Relaxed structures: Au

In pure Au, one Au atom in 36 was replaced by Ga or Cd. All runs used one cell of 36 atoms, in which the atoms and the lattice relaxed.

Au (I4/mmm), relaxed in r2SCAN:
{"group": "I4/mmm", "cell": {"a": 2.907, "c": 4.152}, "sites": [["Au", "2a", 0, 0, 0]]}

Ga substituting for Au in Au (I4/mmm), 1 in 36, relaxed in r2SCAN:
{"group": "I4/mmm", "cell": {"a": 12.38, "c": 8.219}, "sites": [["Au", "2b", 0, 0, 0.5], ["Au", "4d", 0, 0.5, 0.25], ["Au", "8h", 0.1653, 0.1653, 0], ["Au", "8h", 0.1664, 0.1664, 0.5], ["Au", "8i", 0, 0.3345, 0], ["Au", "8j", 0, 0.3323, 0.5], ["Au", "16k", 0.1669, 0.3331, 0.25], ["Au", "16n", 0, 0.1651, 0.2471], ["Ga", "2a", 0, 0, 0]]}

Ga substituting for Au in Au (I4/mmm), 1 in 36, relaxed in PBEsol:
{"group": "I4/mmm", "cell": {"a": 12.245, "c": 8.154}, "sites": [["Au", "2b", 0, 0, 0.5], ["Au", "4d", 0, 0.5, 0.25], ["Au", "8h", 0.1652, 0.1652, 0], ["Au", "8h", 0.1665, 0.1665, 0.5], ["Au", "8i", 0, 0.334, 0], ["Au", "8j", 0, 0.3329, 0.5], ["Au", "16k", 0.1669, 0.3331, 0.25], ["Au", "16n", 0, 0.1654, 0.2478], ["Ga", "2a", 0, 0, 0]]}

Cd substituting for Au in Au (I4/mmm), 1 in 36, relaxed in r2SCAN:
{"group": "I4/mmm", "cell": {"a": 12.355, "c": 8.297}, "sites": [["Au", "2b", 0, 0, 0.5], ["Au", "4d", 0, 0.5, 0.25], ["Au", "8h", 0.1666, 0.1666, 0.5], ["Au", "8h", 0.1667, 0.1667, 0], ["Au", "8i", 0, 0.3329, 0], ["Au", "8j", 0, 0.3344, 0.5], ["Au", "16k", 0.1667, 0.3333, 0.25], ["Au", "16n", 0, 0.1668, 0.2505], ["Cd", "2a", 0, 0, 0]]}

Cd substituting for Au in Au (I4/mmm), 1 in 36, relaxed in PBEsol:
{"group": "I4/mmm", "cell": {"a": 12.234, "c": 8.21}, "sites": [["Au", "2b", 0, 0, 0.5], ["Au", "4d", 0, 0.5, 0.25], ["Au", "8h", 0.1666, 0.1666, 0.5], ["Au", "8h", 0.1668, 0.1668, 0], ["Au", "8i", 0, 0.3329, 0], ["Au", "8j", 0, 0.3344, 0.5], ["Au", "16k", 0.1667, 0.3333, 0.25], ["Au", "16n", 0, 0.1669, 0.2507], ["Cd", "2a", 0, 0, 0]]}
